Relaxed structures: Rh5GaS8

One point defect at a time was put into Rh5GaS8: Ga-on-Rh antisite (6-fold site); N interstitial; H interstitial. The perfect cell has 28 atoms. Its lattice was held, and the atoms relaxed.

Rh5GaS8 (F222), relaxed in r2SCAN:
{"group": "F222", "cell": {"a": 9.781, "b": 9.781, "c": 10.092}, "sites": [["Ga", "4a", 0, 0, 0], ["Rh", "4d", 0.25, 0.25, 0.75], ["Rh", "16k", 0.1219, 0.1219, 0.3776], ["S", "16k", 0.1197, 0.1192, 0.6089], ["S", "16k", 0.1342, 0.1341, 0.1381]]}

Rh5GaS8 (F222), relaxed in PBEsol:
{"group": "F222", "cell": {"a": 9.717, "b": 9.717, "c": 9.978}, "sites": [["Ga", "4a", 0, 0, 0], ["Rh", "4d", 0.25, 0.25, 0.75], ["Rh", "16k", 0.1217, 0.1218, 0.3774], ["S", "16k", 0.1195, 0.1191, 0.6101], ["S", "16k", 0.1357, 0.1356, 0.1391]]}

Rh5GaS8 (F222), relaxed in r2SCAN+rVV10:
{"group": "F222", "cell": {"a": 9.742, "b": 9.742, "c": 10.067}, "sites": [["Ga", "4a", 0, 0, 0], ["Rh", "4c", 0.25, 0.25, 0.25], ["Rh", "16k", 0.1218, 0.1219, 0.6225], ["S", "16k", 0.1196, 0.1203, 0.3914], ["S", "16k", 0.1338, 0.134, 0.8619]]}

A neutral Ga-on-Rh antisite (6-fold site) in Rh5GaS8 (F222), 28-atom cell, relaxed in r2SCAN:
28
Lattice="0 5.0458 -4.8907 0 5.0458 4.8907 9.7814 0 0" pbc="T T T"
S 3.615 3.948 -3.773
Ga 6.113 3.834 -3.693
S 6.011 6.221 -3.737
Rh 7.35 7.581 -2.397
S 8.442 1.386 -1.328
S 6.218 3.662 -1.27
S 3.597 6.445 -1.298
S 1.298 8.68 -1.302
Rh 6.061 1.269 -1.226
Rh 8.606 3.787 -1.192
S 8.683 6.136 -1.19
Rh 1.215 6.251 -1.184
S 1.201 3.912 -1.11
Ga 4.863 5.038 0.007
S 1.199 6.137 1.144
Rh 3.668 1.226 1.186
Rh 1.197 3.805 1.211
S 8.657 3.927 1.176
Rh 8.602 6.286 1.206
S 1.297 1.395 1.314
S 3.577 3.645 1.307
S 6.211 6.419 1.296
S 8.533 8.691 1.317
Rh 2.479 7.552 2.447
S 6.001 3.967 3.636
Rh 3.675 3.838 3.689
S 3.662 6.15 3.772
Ga 0.018 5.05 4.878

A neutral Ga-on-Rh antisite (6-fold site) in Rh5GaS8 (F222), 28-atom cell, relaxed in PBEsol:
28
Lattice="0 4.9889 -4.8586 0 4.9889 4.8586 9.7172 0 0" pbc="T T T"
Ga 6.074 3.79 -3.671
S 3.592 3.896 -3.743
Rh 7.304 7.492 -2.393
S 8.376 1.383 -1.332
S 6.191 3.613 -1.265
S 3.554 6.38 -1.304
S 1.307 8.571 -1.308
Rh 6.026 1.256 -1.219
Rh 8.547 3.745 -1.185
S 8.616 6.086 -1.172
Rh 1.2 6.185 -1.175
S 1.185 3.862 -1.106
Ga 4.831 4.981 0.009
S 5.975 1.187 1.135
S 1.182 6.072 1.141
Rh 3.65 1.216 1.181
Rh 1.187 3.755 1.203
S 8.596 3.872 1.159
Rh 8.544 6.216 1.198
S 1.305 1.386 1.322
S 3.538 3.593 1.316
S 6.184 6.342 1.298
S 8.479 8.584 1.321
Rh 2.447 7.47 2.434
S 5.966 3.911 3.616
Rh 3.654 3.786 3.668
S 3.651 6.087 3.745
Ga 0.021 4.995 4.843

A neutral H interstitial in Rh5GaS8 (F222), 28-atom cell, relaxed in r2SCAN:
29
Lattice="0 5.0458 -4.8907 0 5.0458 4.8907 9.7814 0 0" pbc="T T T"
S 3.721 3.931 -3.764
S 6.046 6.092 -3.734
S 3.587 6.439 -1.362
S 8.447 1.413 -1.313
S 6.202 3.643 -1.303
S 1.311 8.703 -1.329
Rh 8.58 3.832 -1.195
S 1.164 3.959 -1.183
S 8.64 6.194 -1.158
Rh 1.205 6.293 -1.22
Ga 4.891 5.064 -0.03
Rh 3.701 1.222 1.134
S 8.702 3.961 1.141
S 1.175 6.158 1.133
Rh 1.231 3.821 1.176
Rh 8.598 6.294 1.192
Rh 6.086 8.823 1.211
S 1.321 1.399 1.286
S 3.604 3.646 1.274
S 6.211 6.42 1.312
S 8.475 8.701 1.308
H 6.312 3.473 1.391
Rh 7.218 2.616 2.309
Rh 2.451 7.57 2.43
Rh 3.702 3.813 3.657
S 3.691 6.133 3.672
Rh 6.053 6.266 3.697
S 6.038 3.931 3.787
Ga 9.776 5.053 4.875

A neutral H interstitial in Rh5GaS8 (F222), 28-atom cell, relaxed in PBEsol:
29
Lattice="0 4.9889 -4.8586 0 4.9889 4.8586 9.7172 0 0" pbc="T T T"
S 3.706 3.878 -3.727
S 6.007 6.03 -3.71
S 3.542 6.384 -1.364
S 8.376 1.408 -1.331
S 6.174 3.584 -1.297
S 1.318 8.597 -1.337
Rh 8.523 3.786 -1.198
S 1.151 3.906 -1.181
S 8.575 6.13 -1.167
Rh 1.187 6.227 -1.217
S 5.998 8.859 -1.087
Ga 4.852 5.01 -0.032
Rh 3.682 1.214 1.134
S 8.648 3.899 1.123
S 1.159 6.097 1.126
Rh 1.228 3.774 1.163
Rh 8.534 6.22 1.168
Rh 6.049 8.714 1.213
S 1.328 1.394 1.289
S 3.574 3.595 1.287
S 6.181 6.35 1.32
S 8.409 8.587 1.309
H 6.27 3.46 1.385
Rh 7.191 2.575 2.312
Rh 2.428 7.491 2.41
Rh 3.677 3.773 3.643
S 3.674 6.082 3.656
Rh 6.015 6.194 3.676
Ga 9.708 5.002 4.836

A neutral H interstitial in Rh5GaS8 (F222), 28-atom cell, relaxed in r2SCAN+rVV10:
29
Lattice="0 5.0334 -4.8711 0 5.0334 4.8711 9.7422 0 0" pbc="T T T"
S 3.697 3.921 -3.758
S 6.035 6.071 -3.705
S 3.577 6.422 -1.363
S 8.409 1.412 -1.298
S 6.173 3.634 -1.292
S 1.303 8.681 -1.32
Rh 8.541 3.823 -1.182
S 1.166 3.951 -1.178
S 8.602 6.181 -1.152
Rh 1.203 6.279 -1.215
Ga 4.868 5.057 -0.034
Rh 3.689 1.219 1.115
S 8.665 3.958 1.148
S 1.18 6.14 1.128
Rh 1.227 3.811 1.172
Rh 8.566 6.283 1.196
Rh 6.064 8.799 1.208
S 1.319 1.395 1.275
S 3.594 3.635 1.256
S 6.184 6.403 1.309
S 8.444 8.682 1.306
H 6.281 3.464 1.381
Rh 7.192 2.607 2.304
Rh 2.443 7.549 2.418
Rh 3.689 3.8 3.634
S 3.659 6.109 3.646
Rh 6.021 6.253 3.686
S 6.019 3.925 3.77
Ga 9.737 5.041 4.856
